Relaxed structures: Sb2S3

A uniaxial stress strained a sheet of Sb2S3 along a shortest lattice vector. Positive strain is tensile. The atoms and the rest of the lattice relaxed, so that the only stress is the imposed one.

A sheet of Sb2S3, -1.6% uniaxial strain along a shortest lattice vector, relaxed in PBE (GPAW):
5
Lattice="-1.928 -3.4076 0 3.856 0 0 0 0 19.4701" pbc="T T F"
S 1.928 -1.104 6.458
Sb 0 -2.244 7.902
S 0 0 9.735
Sb 1.928 -1.164 11.568
S 0 -2.304 13.013

A sheet of Sb2S3, -0.8% uniaxial strain along a shortest lattice vector, relaxed in PBE (GPAW):
5
Lattice="-1.9437 -3.4007 0 3.8874 0 0 0 0 19.4701" pbc="T T F"
S 1.944 -1.118 6.468
Sb 0 -2.253 7.907
S 0 0 9.735
Sb 1.944 -1.147 11.563
S 0 -2.283 13.002

A sheet of Sb2S3, +0.8% uniaxial strain along a shortest lattice vector, relaxed in PBE (GPAW):
5
Lattice="-1.975 -3.3859 0 3.9501 0 0 0 0 19.4701" pbc="T T F"
S 1.975 -1.145 6.487
Sb 0 -2.271 7.915
S 0 0 9.735
Sb 1.975 -1.115 11.555
S 0 -2.241 12.983

A sheet of Sb2S3, +1.6% uniaxial strain along a shortest lattice vector, relaxed in PBE (GPAW):
5
Lattice="-1.9907 -3.3784 0 3.9814 0 0 0 0 19.4701" pbc="T T F"
S 1.991 -1.158 6.497
Sb 0 -2.279 7.919
S 0 0 9.735
Sb 1.991 -1.1 11.551
S 0 -2.221 12.973

A sheet of Sb2S3, +1.6% uniaxial strain along a shortest lattice vector, other dimensions held, relaxed in PBE (GPAW):
5
Lattice="-1.9907 -3.3937 0 3.9814 0 0 0 0 19.4701" pbc="T T F"
S 1.991 -1.156 6.504
Sb 0 -2.283 7.922
S 0 0 9.735
Sb 1.991 -1.11 11.548
S 0 -2.238 12.966
